Relaxed structures: KAsSe2

In KAsSe2, one Se atom in 16 (site 2 of 4) was replaced by S, Cl or I. All runs used one cell of 32 atoms, in which the atoms and the lattice relaxed.

KAsSe2 (Cc), relaxed in PBEsol (VASP):
{"group": "Cc", "cell": {"a": 7.745, "b": 10.597, "c": 12.584, "beta": 107.56}, "sites": [["As", "4a", 0.2436, 0.3473, 0.0819], ["As", "4a", 0.3012, 0.4289, 0.8132], ["K", "4a", 0.2489, 0.2733, 0.498], ["K", "4a", 0.3149, 0.0139, 0.2656], ["Se", "4a", 0.0099, 0.4942, 0.0572], ["Se", "4a", 0.4293, 0.3698, 0.2784], ["Se", "4a", 0.4686, 0.4584, 0.0136], ["Se", "4a", 0.4735, 0.2801, 0.7552]]}

KAsSe2 (Cc), relaxed in r2SCAN (VASP):
{"group": "Cc", "cell": {"a": 7.841, "b": 10.765, "c": 12.751, "beta": 107.81}, "sites": [["As", "4a", 0.2361, 0.3244, 0.1826], ["As", "4a", 0.4094, 0.0978, 0.415], ["K", "4a", 0.0049, 0.0278, 0.0015], ["K", "4a", 0.3056, 0.2309, 0.7404], ["Se", "4a", 0.2032, 0.2984, 0.985], ["Se", "4a", 0.2097, 0.2384, 0.4504], ["Se", "4a", 0.3986, 0.1267, 0.2211], ["Se", "4a", 0.4594, 0.4712, 0.241]]}

S substituting for Se (site 2 of 4) in KAsSe2 (Cc), 1 in 16, relaxed in PBEsol (VASP):
32
Lattice="7.7171 0.0128 -0.0518 -0.0179 -10.6469 0.0165 0.0891 5.3415 -11.9866" pbc="T T T"
K 3.936 0.262 -11.991
K 0.073 -5.069 -11.941
As 1.167 -1.872 -9.767
As 5.056 3.441 -9.776
Se 2.289 -4.007 -9.35
Se 6.158 1.3 -9.347
K 5.328 -2.506 -9.209
K 1.473 2.815 -9.191
Se 6.595 -5.628 -9.068
Se 2.732 -0.302 -9.081
As 1.637 -4.247 -6.985
As 5.462 1.077 -6.991
Se 7.627 -2.696 -6.713
Se 3.757 2.648 -6.708
Se 3.639 -3.059 -6.177
Se 7.466 2.239 -6.167
K 5.856 -5.552 -5.977
K 1.982 -0.224 -5.983
As 6.893 -8.762 -3.755
As 3.096 -3.366 -3.777
Se 4.216 -1.237 -3.351
S 0.178 -6.743 -3.264
K 3.258 -8.03 -3.222
K 7.239 -2.766 -3.221
Se 4.635 -4.962 -3.084
Se 0.796 0.326 -3.049
As 7.291 -6.416 -1.103
As 3.533 -1.026 -0.987
Se 5.582 -7.966 -0.721
Se 1.813 -2.579 -0.695
Se 1.599 -7.552 -0.181
Se 5.519 -2.236 -0.184

S substituting for Se (site 2 of 4) in KAsSe2 (Cc), 1 in 16, relaxed in r2SCAN (VASP):
32
Lattice="7.815 0.0091 -0.0112 -0.0128 -10.7826 0.0136 0.0236 5.4063 -12.1195" pbc="T T T"
K 0.046 -5.079 -12.077
K 3.961 0.317 -12.103
As 1.133 -1.866 -9.928
As 5.064 3.514 -9.905
Se 2.258 -3.994 -9.455
Se 6.183 1.386 -9.431
Se 6.565 -5.682 -9.181
K 5.37 -2.469 -9.212
Se 2.652 -0.29 -9.209
K 1.468 2.921 -9.2
As 1.598 -4.312 -7.1
As 5.506 1.084 -7.078
Se 7.709 -2.795 -6.666
Se 3.801 2.601 -6.666
Se 3.628 -3.197 -6.248
Se 7.529 2.201 -6.215
K 5.929 -5.678 -6.018
K 2.006 -0.284 -6.04
As 3.102 -3.472 -3.855
As 6.976 -8.889 -3.809
Se 4.223 -1.348 -3.381
S 0.185 -6.883 -3.316
K 3.332 -8.23 -3.162
Se 4.609 -5.064 -3.138
K 7.33 -2.877 -3.141
Se 0.718 0.315 -3.122
As 7.407 -6.485 -1.125
As 3.547 -1.046 -1.025
Se 5.705 -7.979 -0.616
Se 1.844 -2.561 -0.598
Se 1.632 -7.568 -0.201
Se 5.569 -2.178 -0.178

Cl substituting for Se (site 2 of 4) in KAsSe2 (Cc), 1 in 16, spin-polarized, relaxed in PBEsol (VASP) (doubtful: the result may have an error that comes from the set-up or the analysis):
32
Lattice="7.7489 0.0736 -0.1247 -0.1028 -10.5262 0.0774 0.2445 5.3496 -12.0968" pbc="T T T"
K 7.842 -4.902 -12.1
As 5.17 3.471 -9.903
As 1.079 -1.74 -9.749
Se 6.244 1.307 -9.496
Se 2.231 -3.874 -9.365
Se 6.632 -5.47 -9.17
Se 2.737 -0.217 -9.176
K 1.557 2.863 -9.245
K 5.305 -2.389 -9.124
As 5.603 1.072 -7.117
As 1.579 -4.206 -7.014
Se 3.907 2.649 -6.773
Se 7.681 -2.521 -6.732
Se 7.62 2.245 -6.432
Se 3.641 -3.111 -6.191
K 5.964 -5.438 -6.071
K 2.115 -0.184 -6.016
Cl 0.878 -6.222 -3.934
As 7.222 -8.075 -3.807
As 3.218 -3.405 -3.776
Se 4.252 -1.224 -3.394
K 7.371 -2.651 -3.323
K 3.431 -7.863 -3.232
Se 4.898 -4.875 -3.061
Se 0.923 0.658 -3.057
As 6.836 -6.722 -1.256
As 3.584 -0.957 -1.027
Se 1.81 -2.454 -0.732
Se 5.185 -8.089 -0.372
Se 5.5 -2.25 -0.191
Se 1.216 -7.363 -0.091
K 3.7 -5.037 -0.028

Cl substituting for Se (site 2 of 4) in KAsSe2 (Cc), 1 in 16, spin-polarized, relaxed in r2SCAN (VASP) (doubtful: the result may have an error that comes from the set-up or the analysis):
32
Lattice="7.8385 0.0463 -0.0282 -0.0652 -10.6971 0.0229 0.0749 5.3734 -12.2655" pbc="T T T"
K 7.797 -4.952 -12.269
K 3.838 0.342 -12.25
As 5.089 3.533 -10.055
As 1.088 -1.837 -9.911
Se 6.146 1.366 -9.62
Se 2.25 -3.964 -9.488
Se 6.583 -5.622 -9.326
Se 2.657 -0.263 -9.281
K 1.499 2.92 -9.34
K 5.363 -2.418 -9.193
As 5.477 1.017 -7.268
As 1.607 -4.337 -7.143
Se 7.773 -2.763 -6.663
Se 3.859 2.584 -6.727
Se 7.592 2.037 -6.527
Se 3.669 -3.267 -6.282
K 6.017 -5.663 -6.142
K 2.106 -0.321 -6.079
As 7.196 -8.46 -4.091
Cl 0.73 -6.574 -4.056
As 3.2 -3.518 -3.883
Se 4.263 -1.353 -3.429
Se 4.777 -5.044 -3.151
K 7.414 -2.901 -3.188
Se 0.744 0.564 -3.202
K 3.405 -8.094 -3.111
As 3.566 -0.984 -1.087
As 7.013 -6.418 -0.76
Se 1.804 -2.432 -0.654
Se 5.403 -8.007 -0.306
Se 5.529 -2.162 -0.186
Se 1.314 -7.408 -0.089

I substituting for Se (site 2 of 4) in KAsSe2 (Cc), 1 in 16, spin-polarized, relaxed in PBEsol (VASP) (doubtful: the result may have an error that comes from the set-up or the analysis):
32
Lattice="7.8054 0.0624 -0.1264 -0.0863 -10.5414 0.1169 0.239 5.4016 -12.1284" pbc="T T T"
K 7.908 -4.882 -12.091
As 5.214 3.492 -9.927
As 1.088 -1.707 -9.767
Se 6.291 1.33 -9.512
Se 2.243 -3.832 -9.378
K 1.57 2.898 -9.254
Se 6.693 -5.459 -9.165
Se 2.75 -0.182 -9.201
K 5.322 -2.367 -9.104
As 5.652 1.065 -7.138
As 1.545 -4.191 -7.034
Se 7.715 -2.506 -6.759
Se 3.933 2.608 -6.757
Se 7.654 2.273 -6.44
Se 3.613 -3.119 -6.18
K 5.921 -5.428 -6.097
K 2.1 -0.177 -6.043
I 1.068 -5.912 -3.879
As 7.28 -8.142 -3.782
As 3.263 -3.42 -3.747
Se 4.276 -1.203 -3.375
K 7.389 -2.556 -3.336
K 3.647 -8.049 -3.176
Se 4.981 -4.858 -3.053
Se 0.928 0.635 -3.066
As 6.892 -6.732 -1.212
As 3.616 -0.968 -1.005
Se 1.83 -2.455 -0.739
Se 5.261 -8.103 -0.29
Se 5.525 -2.284 -0.182
Se 1.224 -7.373 -0.081
K 3.702 -5.068 -0.045
